Relaxed structures: GaBi

A uniaxial stress strained GaBi along [110]. Positive strain is tensile. The atoms and the rest of the lattice relaxed, so that the only stress is the imposed one.

GaBi (F-43m), -0.5% uniaxial strain along [110], relaxed in PBEsol (GPAW):
{"group": "Imm2", "cell": {"a": 4.451, "b": 4.475, "c": 6.343}, "sites": [["Bi", "2a", 0, 0, 0.9995], ["Ga", "2b", 0, 0.5, 0.7505]]}

GaBi (F-43m), +0.5% uniaxial strain along [110], relaxed in PBEsol (GPAW):
{"group": "Imm2", "cell": {"a": 4.472, "b": 4.496, "c": 6.31}, "sites": [["Bi", "2a", 0, 0, 0.9995], ["Ga", "2b", 0, 0.5, 0.7505]]}

GaBi (F-43m), +1% uniaxial strain along [110], relaxed in PBEsol (GPAW):
{"group": "Imm2", "cell": {"a": 4.471, "b": 4.518, "c": 6.294}, "sites": [["Bi", "2a", 0, 0, 0.999], ["Ga", "2b", 0, 0.5, 0.751]]}

GaBi (F-43m), +1% uniaxial strain along [110], other dimensions held, relaxed in PBEsol (GPAW):
{"group": "Imm2", "cell": {"a": 4.474, "b": 4.518, "c": 6.327}, "sites": [["Bi", "2a", 0, 0, 0.0009], ["Ga", "2b", 0, 0.5, 0.2491]]}
